Monoclinic TaTiN2 from first principles

This crystal was built from TaNbN2 (Cm; itself made from TaN by substitution) by replacing Nb by Ti.

Method
Structure relaxed by r2SCAN in our DFT code. Also run on that structure: PBE (VASP).

Computing times, on virtual CPUs of a shared Intel Xeon (Granite Rapids) server
Method | k-points | One run
r2SCAN (our DFT code) | 13×13×13 | 2.7 min on 8 CPUs
PBE (VASP) | 13×13×13 | not given
One run is the wall time to compute the 8-atom cell from scratch, at fixed geometry with those k-points, plus any analysis of its bands, orbitals and charges, which differs between methods.

A machine-learned potential finds that this structure, once disturbed, distorts and gains at least 14 meV per atom. The density of states is a broadened average over interpolated bands, and can be 20% or more from the value at the Fermi level itself.

Structure
The crystal is monoclinic, Cm (No. 8), with a = 12.724 Å, b = 3.159 Å, c = 5.551 Å, β = 115.7°. Its sites are N 2a (0.3136, 0, 0.977), 2a (0.5694, 0, 0.899), 2a (0.8213, 0, 0.482), 2a (0.0645, 0, 0.411); Ti 2a (0.7434, 0, 0.077), 2a (0.9924, 0, 0.672); Ta 2a (0.4878, 0, 0.143), 2a (0.2377, 0, 0.568).

Properties
Property | Method and value
Formation energy (eV/atom) | r2SCAN gives −1.166
Volume per atom (Å³) | r2SCAN gives 12.56
Density of states at E_F (states/eV per atom) | r2SCAN gives 0.55, PBE gives 0.62

It has no band gap in r2SCAN, and the states at the Fermi level are mainly Ti d and Ta d. The machine-learned potential MACE-MPA-0 has no result, as it relaxes the crystal to another structure.